Relaxed structures: SnGeO2

A uniaxial stress strained a sheet of SnGeO2 along a shortest lattice vector. Positive strain is tensile. The atoms and the rest of the lattice relaxed, so that the only stress is the imposed one.

A sheet of SnGeO2, -1.2% uniaxial strain along a shortest lattice vector, relaxed in PBE (GPAW) (doubtful):
8
Lattice="4.9955 0.0119 0 -0.1123 5.4665 0 0 0 15.7619" pbc="T T F"
Sn 3.722 0.196 6.582
Ge 1.175 2.464 6.734
O 4.37 2.119 7.321
O 1.806 0.714 7.426
O 1.75 3.447 8.336
O 4.314 4.852 8.441
Ge 1.119 5.197 9.028
Sn 3.666 2.93 9.18

A sheet of SnGeO2, +1.2% uniaxial strain along a shortest lattice vector, relaxed in PBE (GPAW):
8
Lattice="5.1168 0.0021 0 -0.1258 5.4907 0 0 0 15.7619" pbc="T T F"
Sn 3.78 0.208 6.601
Ge 1.181 2.449 6.742
O 4.498 2.098 7.353
O 1.872 0.74 7.476
O 1.809 3.485 8.286
O 4.435 4.844 8.409
Ge 1.118 5.194 9.02
Sn 3.717 2.954 9.161

A sheet of SnGeO2, +2.4% uniaxial strain along a shortest lattice vector, relaxed in PBE (GPAW) (doubtful):
8
Lattice="5.1775 -0.0034 0 -0.1332 5.4991 0 0 0 15.7619" pbc="T T F"
Sn 3.812 0.213 6.611
Ge 1.185 2.441 6.746
O 4.56 2.087 7.369
O 1.903 0.751 7.496
O 1.837 3.5 8.266
O 4.494 4.837 8.393
Ge 1.118 5.19 9.015
Sn 3.745 2.962 9.151

A sheet of SnGeO2, +2.4% uniaxial strain along a shortest lattice vector, other dimensions held, relaxed in PBE (GPAW) (doubtful):
8
Lattice="5.1775 0.0072 0 -0.1219 5.4809 0 0 0 15.7619" pbc="T T F"
Sn 3.816 0.217 6.607
Ge 1.189 2.441 6.747
O 4.563 2.092 7.365
O 1.903 0.747 7.487
O 1.842 3.488 8.275
O 4.502 4.833 8.397
Ge 1.128 5.181 9.015
Sn 3.755 2.957 9.155
